Relaxed structures: Si3N4

The crystal structure of Si3N4 was changed from I-43d to Fd-3m, P63 or P63/m. The composition was held, and the atoms and the lattice relaxed within each structure's symmetry.

Si3N4 (Fd-3m), relaxed in PBE (GPAW):
{"group": "Fd-3m", "origin": 2, "cell": {"a": 7.81}, "sites": [["N", "32e", 0.0075, 0.0075, 0.2425], ["Si", "8b", 0.125, 0.125, 0.625], ["Si", "16c", 0, 0, 0]]}
